Monoclinic W2Mo3S9Se from first principles

The starting structure is that of MoS2 (R3m), with 2/5 of the Mo replaced by W and 1/10 of the S replaced by Se in one ordered arrangement.

How was it computed?
r2SCAN+D3(BJ): meta-GGA DFT (our DFT code), gave the structure
HSE06+D3(BJ): hybrid DFT (our DFT code), at the r2SCAN+D3(BJ) geometry
rVV10: plane-wave DFT (our DFT code), relaxed for itself

Computing times, on virtual CPUs of a shared AMD EPYC server
Method | k-points | One run
r2SCAN+D3(BJ) (our DFT code) | 7×7×7 | 3 min on 4 CPUs
r2SCAN+D3(BJ) (VASP) | 7×7×7 | not given
rVV10 (our DFT code) | 7×7×7 | 3 min on 2 CPUs
r2SCAN (VASP) | 7×7×7 | not given
TASK (VASP) | 7×7×7 | not given
HSE06+D3(BJ) (our DFT code) | 5×5×5 | 2.5 min on 6 CPUs
HISS+SOC (our DFT code) | 5×5×5 | 9 min on 16 CPUs
One run is the wall time to compute the 15-atom cell from scratch, at fixed geometry with those k-points, plus any analysis of its bands, orbitals and charges, which differs between methods. Semilocal runs correct the energies, forces and stresses of HSE06+D3(BJ) (our DFT code) and HISS+SOC (our DFT code) for a coarse k-mesh, and a single run's time leaves them out.

Spin-orbit coupling is left out of the properties listed below, though the crystal holds W. The formation energy's elemental references include the S8 molecule. The HSE06+D3(BJ) k-mesh is coarse, which can put its gap about 0.05 eV off.

What does the calculation predict?
Method | Band gap (eV) | Formation energy (eV/atom) | Volume per atom (Å³) | Bulk modulus (GPa)
r2SCAN+D3(BJ) | 1.04 | −1.006 | 18.17 | n/a
HSE06+D3(BJ) | 1.46 | n/a | n/a | n/a
rVV10 | 0.86 | −0.903 | 18.80 | 57

In r2SCAN+D3(BJ) the gap is indirect; the valence edge is mainly Mo d, S p and W d.

What is known of its stability?
At 0 K, rVV10 finds no imaginary vibration at the zone centre.

Where are the atoms?
data_W2Mo3S9Se
_symmetry_space_group_name_H-M 'Cm'
_symmetry_Int_Tables_number 8
_cell_length_a 12.557
_cell_length_b 3.183
_cell_length_c 14.297
_cell_angle_alpha 90
_cell_angle_beta 107.46
_cell_angle_gamma 90
loop_
_atom_site_label
_atom_site_fract_x
_atom_site_fract_y
_atom_site_fract_z
S1 0.1834 0 0.1197
S2 0.9485 0 0.1497
S3 0.7813 0 0.3183
S4 0.5475 0 0.3504
S5 0.3808 0 0.5161
S6 0.1472 0 0.5498
S7 0.9813 0 0.7147
S8 0.7493 0 0.7498
S9 0.3529 0 0.9495
Se1 0.5957 0 0.9152
Mo1 0.0016 0 0.0017
Mo2 0.5982 0 0.2006
Mo3 0.7973 0 0.5989
W1 0.1975 0 0.4009
W2 0.3993 0 0.7987